Relaxed structures: BN

A uniaxial stress strained BN along [11-20]. Positive strain is tensile. The atoms and the rest of the lattice relaxed, so that the only stress is the imposed one.

BN (R3m), -2% uniaxial strain along [11-20], relaxed in r2SCAN+rVV10 (VASP):
{"group": "Cm", "cell": {"a": 4.353, "b": 2.452, "c": 3.518, "beta": 113.58}, "sites": [["B", "2a", 0.4991, 0.5, 0.9999], ["N", "2a", 0.1678, 0.5, 0.0008]]}

BN (R3m), -2% uniaxial strain along [11-20], relaxed in rev-vdW-DF2 (Quantum ESPRESSO):
{"group": "Cm", "cell": {"a": 4.372, "b": 2.462, "c": 3.548, "beta": 113.44}, "sites": [["B", "2a", 0.4991, 0.5, 0.9998], ["N", "2a", 0.1678, 0.5, 0.0009]]}

BN (R3m), -2% uniaxial strain along [11-20], relaxed in LDA (SIESTA):
{"group": "Cm", "cell": {"a": 4.356, "b": 2.452, "c": 3.435, "beta": 114.23}, "sites": [["B", "2a", 0.0012, 0, 0.0007], ["N", "2a", 0.3319, 0, 0.9986]]}

BN (R3m), -1% uniaxial strain along [11-20], relaxed in r2SCAN+rVV10 (VASP):
{"group": "Cm", "cell": {"a": 4.343, "b": 2.477, "c": 3.526, "beta": 113.84}, "sites": [["B", "2a", 0.4995, 0.5, 0.9999], ["N", "2a", 0.1674, 0.5, 0.0008]]}

BN (R3m), -1% uniaxial strain along [11-20], relaxed in rev-vdW-DF2 (Quantum ESPRESSO):
{"group": "Cm", "cell": {"a": 4.361, "b": 2.487, "c": 3.557, "beta": 113.72}, "sites": [["B", "2a", 0.4995, 0.5, 0.9998], ["N", "2a", 0.1674, 0.5, 0.0009]]}

BN (R3m), -1% uniaxial strain along [11-20], relaxed in LDA (SIESTA):
{"group": "Cm", "cell": {"a": 4.345, "b": 2.477, "c": 3.444, "beta": 114.43}, "sites": [["B", "2a", 0.0007, 0, 0.0007], ["N", "2a", 0.3324, 0, 0.9986]]}

BN (R3m), +1% uniaxial strain along [11-20], relaxed in r2SCAN+rVV10 (VASP):
{"group": "Cm", "cell": {"a": 4.324, "b": 2.527, "c": 3.544, "beta": 114.42}, "sites": [["B", "2a", 0.4997, 0.5, 0.0002], ["N", "2a", 0.3334, 0, 0.9991]]}

BN (R3m), +1% uniaxial strain along [11-20], relaxed in rev-vdW-DF2 (Quantum ESPRESSO):
{"group": "Cm", "cell": {"a": 4.342, "b": 2.537, "c": 3.574, "beta": 114.31}, "sites": [["B", "2a", 0.4997, 0.5, 0.0002], ["N", "2a", 0.3334, 0, 0.9991]]}

BN (R3m), +1% uniaxial strain along [11-20], relaxed in LDA (SIESTA):
{"group": "Cm", "cell": {"a": 4.324, "b": 2.528, "c": 3.465, "beta": 115.05}, "sites": [["B", "2a", 0.4998, 0.5, 0.0007], ["N", "2a", 0.3333, 0, 0.9986]]}

BN (R3m), +2% uniaxial strain along [11-20], relaxed in r2SCAN+rVV10 (VASP):
{"group": "Cm", "cell": {"a": 4.315, "b": 2.552, "c": 3.554, "beta": 114.77}, "sites": [["B", "2a", 0.0007, 0, 0.9998], ["N", "2a", 0.1662, 0.5, 0.0009]]}

BN (R3m), +2% uniaxial strain along [11-20], relaxed in rev-vdW-DF2 (Quantum ESPRESSO):
{"group": "Cm", "cell": {"a": 4.332, "b": 2.563, "c": 3.584, "beta": 114.68}, "sites": [["B", "2a", 0.4993, 0.5, 0.0002], ["N", "2a", 0.3338, 0, 0.9991]]}

BN (R3m), +2% uniaxial strain along [11-20], relaxed in LDA (SIESTA):
{"group": "Cm", "cell": {"a": 4.314, "b": 2.553, "c": 3.477, "beta": 115.39}, "sites": [["B", "2a", 0.0007, 0, 0.9993], ["N", "2a", 0.1662, 0.5, 0.0014]]}

BN (R3m), +2% uniaxial strain along [11-20], other dimensions held, relaxed in r2SCAN+rVV10 (VASP):
{"group": "Cm", "cell": {"a": 4.334, "b": 2.552, "c": 3.535, "beta": 114.12}, "sites": [["B", "2a", 0.0005, 0, 0.9998], ["N", "2a", 0.1664, 0.5, 0.0009]]}

BN (R3m), +2% uniaxial strain along [11-20], other dimensions held, relaxed in rev-vdW-DF2 (Quantum ESPRESSO):
{"group": "Cm", "cell": {"a": 4.351, "b": 2.563, "c": 3.565, "beta": 114.01}, "sites": [["B", "2a", 0.4995, 0.5, 0.0002], ["N", "2a", 0.3336, 0, 0.9991]]}

BN (R3m), +2% uniaxial strain along [11-20], other dimensions held, relaxed in LDA (SIESTA):
{"group": "Cm", "cell": {"a": 4.334, "b": 2.553, "c": 3.456, "beta": 114.71}, "sites": [["B", "2a", 0.0005, 0, 0.9993], ["N", "2a", 0.1664, 0.5, 0.0014]]}
